Relaxed structures: Hf2N2BrI

In Hf2N2BrI, every Hf atom was replaced by Ti, Zr or Sn. Each began in the structure of Hf2N2BrI, and the atoms and the lattice relaxed within its symmetry.

Hf2N2BrI (Pmm2), relaxed in r2SCAN+D3(BJ) (VASP):
{"group": "Pmm2", "cell": {"a": 3.622, "b": 4.086, "c": 9.034}, "sites": [["Br", "1c", 0.5, 0, 0.773], ["Hf", "1a", 0, 0, 0.0012], ["Hf", "1d", 0.5, 0.5, 0.188], ["I", "1b", 0, 0.5, 0.441], ["N", "1b", 0, 0.5, 0.0635], ["N", "1c", 0.5, 0, 0.1255]]}

Hf2N2BrI (Pmm2), relaxed in HSE06+D3(BJ) (VASP):
{"group": "Pmm2", "cell": {"a": 3.594, "b": 4.055, "c": 8.804}, "sites": [["Br", "1c", 0.5, 0, 0.7659], ["Hf", "1a", 0, 0, 0.9986], ["Hf", "1d", 0.5, 0.5, 0.1906], ["I", "1b", 0, 0.5, 0.4483], ["N", "1b", 0, 0.5, 0.0628], ["N", "1c", 0.5, 0, 0.1261]]}

Ti2N2BrI (Pmm2), relaxed in rev-vdW-DF2 (VASP):
{"group": "Pmm2", "cell": {"a": 3.434, "b": 3.952, "c": 8.659}, "sites": [["Br", "1c", 0.5, 0, 0.7822], ["I", "1b", 0, 0.5, 0.4322], ["N", "1b", 0, 0.5, 0.0546], ["N", "1c", 0.5, 0, 0.1353], ["Ti", "1a", 0, 0, 0.0122], ["Ti", "1d", 0.5, 0.5, 0.1758]]}

Ti2N2BrI (Pmm2), relaxed in r2SCAN+D3(BJ) (VASP):
{"group": "Pmm2", "cell": {"a": 3.438, "b": 3.925, "c": 8.649}, "sites": [["Br", "1c", 0.5, 0, 0.7815], ["I", "1b", 0, 0.5, 0.4321], ["N", "1b", 0, 0.5, 0.0565], ["N", "1c", 0.5, 0, 0.133], ["Ti", "1a", 0, 0, 0.0102], ["Ti", "1d", 0.5, 0.5, 0.1789]]}

Ti2N2BrI (Pmm2), relaxed in HSE06+D3(BJ) (VASP):
{"group": "Pmm2", "cell": {"a": 3.401, "b": 3.875, "c": 8.441}, "sites": [["Br", "1c", 0.5, 0, 0.7761], ["I", "1b", 0, 0.5, 0.4369], ["N", "1b", 0, 0.5, 0.0563], ["N", "1c", 0.5, 0, 0.1332], ["Ti", "1a", 0, 0, 0.0081], ["Ti", "1d", 0.5, 0.5, 0.1817]]}

Zr2N2BrI (Pmm2), relaxed in r2SCAN+D3(BJ) (VASP):
{"group": "Pmm2", "cell": {"a": 3.679, "b": 4.102, "c": 9.098}, "sites": [["Br", "1c", 0.5, 0, 0.7702], ["I", "1b", 0, 0.5, 0.4439], ["N", "1b", 0, 0.5, 0.0665], ["N", "1c", 0.5, 0, 0.1225], ["Zr", "1a", 0, 0, 0.9988], ["Zr", "1d", 0.5, 0.5, 0.1905]]}

Zr2N2BrI (Pmm2), relaxed in HSE06+D3(BJ) (VASP):
{"group": "Pmm2", "cell": {"a": 3.643, "b": 4.062, "c": 8.865}, "sites": [["Br", "1c", 0.5, 0, 0.7637], ["I", "1b", 0, 0.5, 0.4504], ["N", "1b", 0, 0.5, 0.0658], ["N", "1c", 0.5, 0, 0.1232], ["Zr", "1a", 0, 0, 0.9965], ["Zr", "1d", 0.5, 0.5, 0.1927]]}

Sn2N2BrI (Pmm2), relaxed in r2SCAN+D3(BJ) (VASP):
{"group": "Pmm2", "cell": {"a": 3.649, "b": 4.121, "c": 9.035}, "sites": [["Br", "1c", 0.5, 0, 0.7695], ["I", "1b", 0, 0.5, 0.4446], ["N", "1b", 0, 0.5, 0.0515], ["N", "1c", 0.5, 0, 0.1364], ["Sn", "1a", 0, 0, 0.9966], ["Sn", "1d", 0.5, 0.5, 0.1938]]}

Sn2N2BrI (Pmm2), relaxed in HSE06+D3(BJ) (VASP):
{"group": "Pmm2", "cell": {"a": 3.608, "b": 4.081, "c": 8.831}, "sites": [["Br", "1c", 0.5, 0, 0.765], ["I", "1b", 0, 0.5, 0.449], ["N", "1b", 0, 0.5, 0.05], ["N", "1c", 0.5, 0, 0.1379], ["Sn", "1a", 0, 0, 0.9953], ["Sn", "1d", 0.5, 0.5, 0.1952]]}

Ti2N2BrI (Pmm2), held on the lattice of Hf2N2BrI, relaxed in rev-vdW-DF2 (VASP):
{"group": "Pmm2", "cell": {"a": 3.631, "b": 4.104, "c": 9.032}, "sites": [["Br", "1c", 0.5, 0, 0.8033], ["I", "1b", 0, 0.5, 0.4092], ["N", "1b", 0, 0.5, 0.0602], ["N", "1c", 0.5, 0, 0.1307], ["Ti", "1a", 0, 0, 0.0235], ["Ti", "1d", 0.5, 0.5, 0.1655]]}

Ti2N2BrI (Pmm2), held on the lattice of Hf2N2BrI, relaxed in r2SCAN+D3(BJ) (VASP):
{"group": "Pmm2", "cell": {"a": 3.622, "b": 4.086, "c": 9.033}, "sites": [["Br", "1c", 0.5, 0, 0.8027], ["I", "1b", 0, 0.5, 0.4098], ["N", "1b", 0, 0.5, 0.061], ["N", "1c", 0.5, 0, 0.1295], ["Ti", "1a", 0, 0, 0.0216], ["Ti", "1d", 0.5, 0.5, 0.1677]]}

Ti2N2BrI (Pmm2), held on the lattice of Hf2N2BrI, relaxed in HSE06+D3(BJ) (VASP):
{"group": "Pmm2", "cell": {"a": 3.593, "b": 4.056, "c": 8.806}, "sites": [["Br", "1c", 0.5, 0, 0.7975], ["I", "1b", 0, 0.5, 0.4146], ["N", "1b", 0, 0.5, 0.0607], ["N", "1c", 0.5, 0, 0.1298], ["Ti", "1a", 0, 0, 0.0205], ["Ti", "1d", 0.5, 0.5, 0.1692]]}
